Relaxed structures: In4GaAlAs6

Biaxial strain was applied to In4GaAlAs6 in the (001) plane. Positive strain is tensile. Indices refer to the conventional cell of the ordered crystal (Cm). On the tetragonal axes of the simpler crystal in which Al and Ga aren't told apart, (001) is of the type {101}. The atoms and the rest of the lattice relaxed, so that the only stress is the imposed one.

In4GaAlAs6 (Cm), -1.6% biaxial strain in the (001) plane, relaxed in r2SCAN (VASP):
{"group": "Cm", "cell": {"a": 18.113, "b": 4.144, "c": 8.506, "beta": 103.06}, "sites": [["Al", "2a", 0.0005, 0, 0.5006], ["As", "2a", 0.0735, 0, 0.2863], ["As", "2a", 0.0738, 0, 0.786], ["As", "2a", 0.2492, 0.5, 0.6236], ["As", "2a", 0.2494, 0.5, 0.1241], ["As", "2a", 0.4245, 0, 0.9622], ["As", "2a", 0.4254, 0, 0.4629], ["Ga", "2a", 0.0006, 0, 0.0001], ["In", "2a", 0.1632, 0.5, 0.3314], ["In", "2a", 0.1635, 0.5, 0.8324], ["In", "2a", 0.3381, 0, 0.6697], ["In", "2a", 0.3383, 0, 0.1709]]}

In4GaAlAs6 (Cm), -1.6% biaxial strain in the (001) plane, relaxed in PBEsol (VASP):
{"group": "Cm", "cell": {"a": 18.054, "b": 4.139, "c": 8.501, "beta": 103.11}, "sites": [["Al", "2a", 0.4993, 0.5, 0.4994], ["As", "2a", 0.075, 0.5, 0.5374], ["As", "2a", 0.0756, 0.5, 0.038], ["As", "2a", 0.2506, 0, 0.8759], ["As", "2a", 0.251, 0, 0.3763], ["As", "2a", 0.4261, 0.5, 0.2133], ["As", "2a", 0.4263, 0.5, 0.7142], ["Ga", "2a", 0.4995, 0.5, 0.9998], ["In", "2a", 0.1617, 0.5, 0.8294], ["In", "2a", 0.162, 0.5, 0.3304], ["In", "2a", 0.3364, 0, 0.1674], ["In", "2a", 0.3366, 0, 0.6685]]}

In4GaAlAs6 (Cm), -0.8% biaxial strain in the (001) plane, relaxed in r2SCAN (VASP):
{"group": "Cm", "cell": {"a": 18.26, "b": 4.178, "c": 8.463, "beta": 103.13}, "sites": [["Al", "2a", 0.4999, 0.5, 0.4998], ["As", "2a", 0.0744, 0.5, 0.5371], ["As", "2a", 0.0752, 0.5, 0.0377], ["As", "2a", 0.2502, 0, 0.8753], ["As", "2a", 0.2504, 0, 0.3757], ["As", "2a", 0.4258, 0.5, 0.2136], ["As", "2a", 0.426, 0.5, 0.7131], ["Ga", "2a", 0.4997, 0.5, 0.0001], ["In", "2a", 0.1622, 0.5, 0.83], ["In", "2a", 0.1624, 0.5, 0.331], ["In", "2a", 0.3369, 0, 0.1679], ["In", "2a", 0.3371, 0, 0.6687]]}

In4GaAlAs6 (Cm), -0.8% biaxial strain in the (001) plane, relaxed in PBEsol (VASP):
{"group": "Cm", "cell": {"a": 18.201, "b": 4.173, "c": 8.457, "beta": 103.18}, "sites": [["Al", "2a", 0.4997, 0.5, 0.4997], ["As", "2a", 0.0747, 0.5, 0.5373], ["As", "2a", 0.0753, 0.5, 0.0378], ["As", "2a", 0.2502, 0, 0.8754], ["As", "2a", 0.2505, 0, 0.3757], ["As", "2a", 0.4256, 0.5, 0.2129], ["As", "2a", 0.4258, 0.5, 0.7136], ["Ga", "2a", 0.4997, 0.5, 0], ["In", "2a", 0.1622, 0.5, 0.8302], ["In", "2a", 0.1624, 0.5, 0.331], ["In", "2a", 0.3368, 0, 0.1678], ["In", "2a", 0.337, 0, 0.6687]]}

In4GaAlAs6 (Cm), +0.8% biaxial strain in the (001) plane, relaxed in r2SCAN (VASP):
{"group": "Cm", "cell": {"a": 18.555, "b": 4.245, "c": 8.386, "beta": 103.33}, "sites": [["Al", "2a", 0.4995, 0.5, 0.4998], ["As", "2a", 0.0749, 0, 0.2883], ["As", "2a", 0.075, 0, 0.7874], ["As", "2a", 0.2503, 0.5, 0.6254], ["As", "2a", 0.2504, 0.5, 0.1257], ["As", "2a", 0.4253, 0, 0.9626], ["As", "2a", 0.4261, 0, 0.4632], ["Ga", "2a", 0.4999, 0.5, 0.9998], ["In", "2a", 0.1623, 0.5, 0.3307], ["In", "2a", 0.1625, 0.5, 0.8313], ["In", "2a", 0.3369, 0, 0.6675], ["In", "2a", 0.337, 0, 0.1684]]}

In4GaAlAs6 (Cm), +0.8% biaxial strain in the (001) plane, relaxed in PBEsol (VASP):
{"group": "Cm", "cell": {"a": 18.494, "b": 4.24, "c": 8.371, "beta": 103.36}, "sites": [["Al", "2a", 0.0004, 0, 0.5003], ["As", "2a", 0.0742, 0.5, 0.5368], ["As", "2a", 0.0747, 0.5, 0.0373], ["As", "2a", 0.2495, 0, 0.8744], ["As", "2a", 0.2497, 0, 0.3746], ["As", "2a", 0.4248, 0.5, 0.212], ["As", "2a", 0.4248, 0.5, 0.7121], ["Ga", "2a", 0.0002, 0, 0.0002], ["In", "2a", 0.1631, 0.5, 0.8317], ["In", "2a", 0.1633, 0.5, 0.3323], ["In", "2a", 0.3376, 0, 0.1688], ["In", "2a", 0.3376, 0, 0.6695]]}

In4GaAlAs6 (Cm), +1.6% biaxial strain in the (001) plane, relaxed in r2SCAN (VASP):
{"group": "Cm", "cell": {"a": 18.702, "b": 4.279, "c": 8.352, "beta": 103.46}, "sites": [["Al", "2a", 0.0007, 0, 0.5005], ["As", "2a", 0.0738, 0.5, 0.5366], ["As", "2a", 0.0745, 0.5, 0.0372], ["As", "2a", 0.2493, 0, 0.8738], ["As", "2a", 0.2494, 0, 0.3741], ["As", "2a", 0.4247, 0.5, 0.2122], ["As", "2a", 0.4247, 0.5, 0.7111], ["Ga", "2a", 0.0003, 0, 0.0003], ["In", "2a", 0.1634, 0.5, 0.8324], ["In", "2a", 0.1635, 0.5, 0.3332], ["In", "2a", 0.3378, 0, 0.169], ["In", "2a", 0.3379, 0, 0.6696]]}

In4GaAlAs6 (Cm), +1.6% biaxial strain in the (001) plane, relaxed in PBEsol (VASP):
{"group": "Cm", "cell": {"a": 18.641, "b": 4.274, "c": 8.335, "beta": 103.49}, "sites": [["Al", "2a", 0.0007, 0, 0.5006], ["As", "2a", 0.0741, 0.5, 0.5366], ["As", "2a", 0.0745, 0.5, 0.037], ["As", "2a", 0.2492, 0, 0.8739], ["As", "2a", 0.2494, 0, 0.374], ["As", "2a", 0.4244, 0.5, 0.2115], ["As", "2a", 0.4244, 0.5, 0.7115], ["Ga", "2a", 0.0004, 0, 0.0004], ["In", "2a", 0.1635, 0.5, 0.8325], ["In", "2a", 0.1637, 0.5, 0.3329], ["In", "2a", 0.3379, 0, 0.1692], ["In", "2a", 0.3379, 0, 0.6698]]}

In4GaAlAs6 (Cm), +1.6% biaxial strain in the (001) plane, other dimensions held, relaxed in r2SCAN (VASP):
{"group": "Cm", "cell": {"a": 18.702, "b": 4.279, "c": 8.43, "beta": 103.43}, "sites": [["Al", "2a", 0.4995, 0.5, 0.4997], ["As", "2a", 0.0751, 0, 0.2885], ["As", "2a", 0.0752, 0, 0.7875], ["As", "2a", 0.2503, 0.5, 0.6256], ["As", "2a", 0.2504, 0.5, 0.1259], ["As", "2a", 0.4252, 0, 0.9627], ["As", "2a", 0.426, 0, 0.4632], ["Ga", "2a", 0.4999, 0.5, 0.9996], ["In", "2a", 0.1623, 0.5, 0.3307], ["In", "2a", 0.1625, 0.5, 0.8313], ["In", "2a", 0.3368, 0, 0.6673], ["In", "2a", 0.3369, 0, 0.1682]]}

In4GaAlAs6 (Cm), +1.6% biaxial strain in the (001) plane, other dimensions held, relaxed in PBEsol (VASP):
{"group": "Cm", "cell": {"a": 18.641, "b": 4.274, "c": 8.42, "beta": 103.46}, "sites": [["Al", "2a", 0.0005, 0, 0.5004], ["As", "2a", 0.0743, 0.5, 0.5368], ["As", "2a", 0.0748, 0.5, 0.0373], ["As", "2a", 0.2495, 0, 0.8742], ["As", "2a", 0.2497, 0, 0.3744], ["As", "2a", 0.4246, 0.5, 0.2118], ["As", "2a", 0.4247, 0.5, 0.7119], ["Ga", "2a", 0.0002, 0, 0.0003], ["In", "2a", 0.1632, 0.5, 0.832], ["In", "2a", 0.1634, 0.5, 0.3325], ["In", "2a", 0.3375, 0, 0.1688], ["In", "2a", 0.3376, 0, 0.6695]]}
